Relaxed structures: La2AsTe

In La2AsTe, every As atom was replaced by P or Sb. Each began in the structure of La2AsTe, and the atoms and the lattice relaxed within its symmetry.

La2AsTe (P4/mmm), relaxed in WC (GPAW):
{"group": "P4/mmm", "cell": {"a": 4.429, "c": 6.252}, "sites": [["As", "1b", 0, 0, 0.5], ["La", "1a", 0, 0, 0], ["La", "1d", 0.5, 0.5, 0.5], ["Te", "1c", 0.5, 0.5, 0]]}

La2AsTe (P4/mmm), relaxed in MS0 (VASP):
{"group": "P4/mmm", "cell": {"a": 4.468, "c": 6.31}, "sites": [["As", "1b", 0, 0, 0.5], ["La", "1a", 0, 0, 0], ["La", "1d", 0.5, 0.5, 0.5], ["Te", "1c", 0.5, 0.5, 0]]}

La2PTe (P4/mmm), relaxed in WC (GPAW):
{"group": "P4/mmm", "cell": {"a": 4.386, "c": 6.193}, "sites": [["La", "1a", 0, 0, 0], ["La", "1d", 0.5, 0.5, 0.5], ["P", "1b", 0, 0, 0.5], ["Te", "1c", 0.5, 0.5, 0]]}

La2PTe (P4/mmm), relaxed in MS0 (VASP):
{"group": "P4/mmm", "cell": {"a": 4.426, "c": 6.256}, "sites": [["La", "1a", 0, 0, 0], ["La", "1d", 0.5, 0.5, 0.5], ["P", "1b", 0, 0, 0.5], ["Te", "1c", 0.5, 0.5, 0]]}

La2SbTe (P4/mmm), relaxed in PBEsol (our DFT code):
{"group": "P4/mmm", "cell": {"a": 4.543, "c": 6.41}, "sites": [["La", "1a", 0, 0, 0], ["La", "1d", 0.5, 0.5, 0.5], ["Sb", "1b", 0, 0, 0.5], ["Te", "1c", 0.5, 0.5, 0]]}

La2SbTe (P4/mmm), relaxed in WC (GPAW):
{"group": "P4/mmm", "cell": {"a": 4.544, "c": 6.414}, "sites": [["La", "1a", 0, 0, 0], ["La", "1d", 0.5, 0.5, 0.5], ["Sb", "1b", 0, 0, 0.5], ["Te", "1c", 0.5, 0.5, 0]]}

La2SbTe (P4/mmm), relaxed in MS0 (VASP):
{"group": "P4/mmm", "cell": {"a": 4.587, "c": 6.47}, "sites": [["La", "1a", 0, 0, 0], ["La", "1d", 0.5, 0.5, 0.5], ["Sb", "1b", 0, 0, 0.5], ["Te", "1c", 0.5, 0.5, 0]]}

La2SbTe (P4/mmm), relaxed in LDA (CP2K):
{"group": "P4/mmm", "cell": {"a": 4.521, "c": 6.38}, "sites": [["La", "1a", 0, 0, 0], ["La", "1d", 0.5, 0.5, 0.5], ["Sb", "1b", 0, 0, 0.5], ["Te", "1c", 0.5, 0.5, 0]]}

La2PTe (P4/mmm), held on the lattice of La2AsTe, relaxed in r2SCAN (our DFT code):
{"group": "P4/mmm", "cell": {"a": 4.491, "c": 6.34}, "sites": [["La", "1a", 0, 0, 0], ["La", "1d", 0.5, 0.5, 0.5], ["P", "1b", 0, 0, 0.5], ["Te", "1c", 0.5, 0.5, 0]]}

La2PTe (P4/mmm), held on the lattice of La2AsTe, relaxed in PBEsol (our DFT code):
{"group": "P4/mmm", "cell": {"a": 4.424, "c": 6.246}, "sites": [["La", "1a", 0, 0, 0], ["La", "1d", 0.5, 0.5, 0.5], ["P", "1b", 0, 0, 0.5], ["Te", "1c", 0.5, 0.5, 0]]}

La2PTe (P4/mmm), held on the lattice of La2AsTe, relaxed in WC (GPAW):
{"group": "P4/mmm", "cell": {"a": 4.428, "c": 6.253}, "sites": [["La", "1a", 0, 0, 0], ["La", "1d", 0.5, 0.5, 0.5], ["P", "1b", 0, 0, 0.5], ["Te", "1c", 0.5, 0.5, 0]]}

La2PTe (P4/mmm), held on the lattice of La2AsTe, relaxed in MS0 (VASP):
{"group": "P4/mmm", "cell": {"a": 4.468, "c": 6.31}, "sites": [["La", "1a", 0, 0, 0], ["La", "1d", 0.5, 0.5, 0.5], ["P", "1b", 0, 0, 0.5], ["Te", "1c", 0.5, 0.5, 0]]}

La2PTe (P4/mmm), held on the lattice of La2AsTe, relaxed in LDA (CP2K):
{"group": "P4/mmm", "cell": {"a": 4.406, "c": 6.219}, "sites": [["La", "1a", 0, 0, 0], ["La", "1d", 0.5, 0.5, 0.5], ["P", "1b", 0, 0, 0.5], ["Te", "1c", 0.5, 0.5, 0]]}
